BaLaSi4 (P6/mmm)

The starting structure is that of BaSi2 (P6/mmm), with 1/2 of the Ba replaced by La in one ordered arrangement.

PBEsol: plane-wave DFT (GPAW), gave the structure
PET-OMAD-S: machine-learned potential, relaxed for itself

Computing times, on virtual CPUs of a shared server
Method | k-points | One run
PBEsol (GPAW) | 11×11×4 | 2 min on 2 CPUs
r2SCAN (VASP) | 11×11×4 | not given
PET-OMAD-S | n/a | under 1 s on 1 CPU
One run is the wall time to compute the 6-atom cell from scratch, at fixed geometry with those k-points, plus any analysis of its bands, orbitals and charges, which differs between methods.

The density of states is a broadened average over interpolated bands, and can be 20% or more from the value at the Fermi level itself.

data_BaLaSi4
_symmetry_space_group_name_H-M 'P6/mmm'
_symmetry_Int_Tables_number 191
_cell_length_a 4.121
_cell_length_b 4.121
_cell_length_c 9.267
_cell_angle_alpha 90
_cell_angle_beta 90
_cell_angle_gamma 120
loop_
_atom_site_label
_atom_site_fract_x
_atom_site_fract_y
_atom_site_fract_z
Si1 0.3333 0.6667 0.2347
Ba1 0 0 0.5
La1 0 0 0

At 0 K, PET-OMAD-S finds no imaginary vibration in a supercell of 24 atoms.

Method | Formation energy (eV/atom) | Volume per atom (Å³) | Bulk modulus (GPa) | Density of states within 0.4 eV of E_F (states/eV per atom)
PBEsol | −0.539 | 22.72 | n/a | 0.57
PET-OMAD-S | −0.509 | 22.60 | 61 | n/a

It has no band gap in PBEsol.